Relaxed structures: Na2MgSnSe4

In Na2MgSnSe4, every Na atom was replaced by Li, K or Rb. Each began in the structure of Na2MgSnSe4, and the atoms and the lattice relaxed within its symmetry.

Li2MgSnSe4 (I-4), relaxed in LDA (GPAW):
{"group": "I-4", "cell": {"a": 5.868, "c": 11.382}, "sites": [["Li", "2a", 0, 0, 0], ["Li", "2d", 0, 0.5, 0.75], ["Mg", "2b", 0, 0, 0.5], ["Se", "8g", 0.2449, 0.7539, 0.1234], ["Sn", "2c", 0, 0.5, 0.25]]}

K2MgSnSe4 (I-4), relaxed in PBEsol (our DFT code):
{"group": "I-4", "cell": {"a": 7.547, "c": 8.707}, "sites": [["K", "2a", 0, 0, 0], ["K", "2d", 0, 0.5, 0.75], ["Mg", "2b", 0, 0, 0.5], ["Se", "8g", 0.1723, 0.2666, 0.3979], ["Sn", "2c", 0, 0.5, 0.25]]}

K2MgSnSe4 (I-4), relaxed in LDA (GPAW):
{"group": "I-4", "cell": {"a": 7.456, "c": 8.402}, "sites": [["K", "2a", 0, 0, 0], ["K", "2d", 0, 0.5, 0.75], ["Mg", "2b", 0, 0, 0.5], ["Se", "8g", 0.1757, 0.2664, 0.4001], ["Sn", "2c", 0, 0.5, 0.25]]}

Rb2MgSnSe4 (I-4), relaxed in PBEsol (our DFT code):
{"group": "I-4", "cell": {"a": 7.717, "c": 8.756}, "sites": [["Mg", "2b", 0, 0, 0.5], ["Rb", "2a", 0, 0, 0], ["Rb", "2d", 0, 0.5, 0.75], ["Se", "8g", 0.1608, 0.2651, 0.3963], ["Sn", "2c", 0, 0.5, 0.25]]}

Rb2MgSnSe4 (I-4), relaxed in LDA (GPAW):
{"group": "I-4", "cell": {"a": 7.631, "c": 8.453}, "sites": [["Mg", "2b", 0, 0, 0.5], ["Rb", "2a", 0, 0, 0], ["Rb", "2d", 0, 0.5, 0.75], ["Se", "8g", 0.1639, 0.2643, 0.3976], ["Sn", "2c", 0, 0.5, 0.25]]}
